Relaxed structures: La2AgSi

In La2AgSi, every Si atom was replaced by Ga, Hg or Pb. Each began in the structure of La2AgSi, and the atoms and the lattice relaxed within its symmetry.

La2AgSi (Fm-3m), relaxed in PBEsol (our DFT code):
{"group": "Fm-3m", "cell": {"a": 7.407}, "sites": [["Ag", "4a", 0, 0, 0], ["La", "8c", 0.25, 0.25, 0.25], ["Si", "4b", 0, 0, 0.5]]}

La2AgSi (Fm-3m), relaxed in SG4 (VASP):
{"group": "Fm-3m", "cell": {"a": 7.398}, "sites": [["Ag", "4a", 0, 0, 0], ["La", "8c", 0.25, 0.25, 0.25], ["Si", "4b", 0, 0, 0.5]]}

La2AgSi (Fm-3m), relaxed in optB86b-vdW (VASP):
{"group": "Fm-3m", "cell": {"a": 7.466}, "sites": [["Ag", "4a", 0, 0, 0], ["La", "8c", 0.25, 0.25, 0.25], ["Si", "4b", 0, 0, 0.5]]}

La2AgSi (Fm-3m), relaxed in r2SCAN+rVV10 (VASP):
{"group": "Fm-3m", "cell": {"a": 7.495}, "sites": [["Ag", "4a", 0, 0, 0], ["La", "8c", 0.25, 0.25, 0.25], ["Si", "4b", 0, 0, 0.5]]}

La2AgSi (Fm-3m), relaxed in HSE06 (our DFT code):
{"group": "Fm-3m", "cell": {"a": 7.526}, "sites": [["Ag", "4a", 0, 0, 0], ["La", "8c", 0.25, 0.25, 0.25], ["Si", "4b", 0, 0, 0.5]]}

La2AgGa (Fm-3m), unstable to distortion according to a learned potential, relaxed in r2SCAN (our DFT code):
{"group": "Fm-3m", "cell": {"a": 7.611}, "sites": [["Ag", "4a", 0, 0, 0], ["Ga", "4b", 0, 0, 0.5], ["La", "8c", 0.25, 0.25, 0.25]]}

La2AgGa (Fm-3m), unstable to distortion according to a learned potential, relaxed in PBEsol (our DFT code):
{"group": "Fm-3m", "cell": {"a": 7.484}, "sites": [["Ag", "4a", 0, 0, 0], ["Ga", "4b", 0, 0, 0.5], ["La", "8c", 0.25, 0.25, 0.25]]}

La2AgGa (Fm-3m), unstable to distortion according to a learned potential, relaxed in SG4 (VASP):
{"group": "Fm-3m", "cell": {"a": 7.483}, "sites": [["Ag", "4a", 0, 0, 0], ["Ga", "4b", 0, 0, 0.5], ["La", "8c", 0.25, 0.25, 0.25]]}

La2AgGa (Fm-3m), unstable to distortion according to a learned potential, relaxed in optB86b-vdW (VASP):
{"group": "Fm-3m", "cell": {"a": 7.541}, "sites": [["Ag", "4a", 0, 0, 0], ["Ga", "4b", 0, 0, 0.5], ["La", "8c", 0.25, 0.25, 0.25]]}

La2AgGa (Fm-3m), unstable to distortion according to a learned potential, relaxed in r2SCAN+rVV10 (VASP):
{"group": "Fm-3m", "cell": {"a": 7.572}, "sites": [["Ag", "4a", 0, 0, 0], ["Ga", "4b", 0, 0, 0.5], ["La", "8c", 0.25, 0.25, 0.25]]}

La2AgGa (Fm-3m), unstable to distortion according to a learned potential, relaxed in HSE06 (our DFT code):
{"group": "Fm-3m", "cell": {"a": 7.648}, "sites": [["Ag", "4a", 0, 0, 0], ["Ga", "4b", 0, 0, 0.5], ["La", "8c", 0.25, 0.25, 0.25]]}

La2AgHg (Fm-3m), relaxed in r2SCAN (our DFT code):
{"group": "Fm-3m", "cell": {"a": 7.722}, "sites": [["Ag", "4a", 0, 0, 0], ["Hg", "4b", 0, 0, 0.5], ["La", "8c", 0.25, 0.25, 0.25]]}

La2AgHg (Fm-3m), relaxed in PBEsol (our DFT code):
{"group": "Fm-3m", "cell": {"a": 7.596}, "sites": [["Ag", "4a", 0, 0, 0], ["Hg", "4b", 0, 0, 0.5], ["La", "8c", 0.25, 0.25, 0.25]]}

La2AgHg (Fm-3m), relaxed in SG4 (VASP):
{"group": "Fm-3m", "cell": {"a": 7.598}, "sites": [["Ag", "4a", 0, 0, 0], ["Hg", "4b", 0, 0, 0.5], ["La", "8c", 0.25, 0.25, 0.25]]}

La2AgHg (Fm-3m), relaxed in optB86b-vdW (VASP):
{"group": "Fm-3m", "cell": {"a": 7.654}, "sites": [["Ag", "4a", 0, 0, 0], ["Hg", "4b", 0, 0, 0.5], ["La", "8c", 0.25, 0.25, 0.25]]}

La2AgHg (Fm-3m), relaxed in r2SCAN+rVV10 (VASP):
{"group": "Fm-3m", "cell": {"a": 7.681}, "sites": [["Ag", "4a", 0, 0, 0], ["Hg", "4b", 0, 0, 0.5], ["La", "8c", 0.25, 0.25, 0.25]]}

La2AgHg (Fm-3m), relaxed in HSE06 (our DFT code):
{"group": "Fm-3m", "cell": {"a": 7.755}, "sites": [["Ag", "4a", 0, 0, 0], ["Hg", "4b", 0, 0, 0.5], ["La", "8c", 0.25, 0.25, 0.25]]}

La2AgPb (Fm-3m), relaxed in PBEsol (our DFT code):
{"group": "Fm-3m", "cell": {"a": 7.725}, "sites": [["Ag", "4a", 0, 0, 0], ["La", "8c", 0.25, 0.25, 0.25], ["Pb", "4b", 0, 0, 0.5]]}

La2AgPb (Fm-3m), relaxed in SG4 (VASP):
{"group": "Fm-3m", "cell": {"a": 7.724}, "sites": [["Ag", "4a", 0, 0, 0], ["La", "8c", 0.25, 0.25, 0.25], ["Pb", "4b", 0, 0, 0.5]]}

La2AgPb (Fm-3m), relaxed in optB86b-vdW (VASP):
{"group": "Fm-3m", "cell": {"a": 7.779}, "sites": [["Ag", "4a", 0, 0, 0], ["La", "8c", 0.25, 0.25, 0.25], ["Pb", "4b", 0, 0, 0.5]]}

La2AgPb (Fm-3m), relaxed in r2SCAN+rVV10 (VASP):
{"group": "Fm-3m", "cell": {"a": 7.809}, "sites": [["Ag", "4a", 0, 0, 0], ["La", "8c", 0.25, 0.25, 0.25], ["Pb", "4b", 0, 0, 0.5]]}

La2AgPb (Fm-3m), relaxed in HSE06 (our DFT code):
{"group": "Fm-3m", "cell": {"a": 7.855}, "sites": [["Ag", "4a", 0, 0, 0], ["La", "8c", 0.25, 0.25, 0.25], ["Pb", "4b", 0, 0, 0.5]]}

La2AgGa (Fm-3m), held on the lattice of La2AgSi, relaxed in r2SCAN (our DFT code):
{"group": "Fm-3m", "cell": {"a": 7.529}, "sites": [["Ag", "4a", 0, 0, 0], ["Ga", "4b", 0, 0, 0.5], ["La", "8c", 0.25, 0.25, 0.25]]}

La2AgGa (Fm-3m), held on the lattice of La2AgSi, relaxed in PBEsol (our DFT code):
{"group": "Fm-3m", "cell": {"a": 7.407}, "sites": [["Ag", "4a", 0, 0, 0], ["Ga", "4b", 0, 0, 0.5], ["La", "8c", 0.25, 0.25, 0.25]]}

La2AgGa (Fm-3m), held on the lattice of La2AgSi, relaxed in SG4 (VASP):
{"group": "Fm-3m", "cell": {"a": 7.398}, "sites": [["Ag", "4a", 0, 0, 0], ["Ga", "4b", 0, 0, 0.5], ["La", "8c", 0.25, 0.25, 0.25]]}

La2AgGa (Fm-3m), held on the lattice of La2AgSi, relaxed in optB86b-vdW (VASP):
{"group": "Fm-3m", "cell": {"a": 7.466}, "sites": [["Ag", "4a", 0, 0, 0], ["Ga", "4b", 0, 0, 0.5], ["La", "8c", 0.25, 0.25, 0.25]]}

La2AgGa (Fm-3m), held on the lattice of La2AgSi, relaxed in r2SCAN+rVV10 (VASP):
{"group": "Fm-3m", "cell": {"a": 7.495}, "sites": [["Ag", "4a", 0, 0, 0], ["Ga", "4b", 0, 0, 0.5], ["La", "8c", 0.25, 0.25, 0.25]]}

La2AgGa (Fm-3m), held on the lattice of La2AgSi, relaxed in HSE06 (our DFT code):
{"group": "Fm-3m", "cell": {"a": 7.526}, "sites": [["Ag", "4a", 0, 0, 0], ["Ga", "4b", 0, 0, 0.5], ["La", "8c", 0.25, 0.25, 0.25]]}
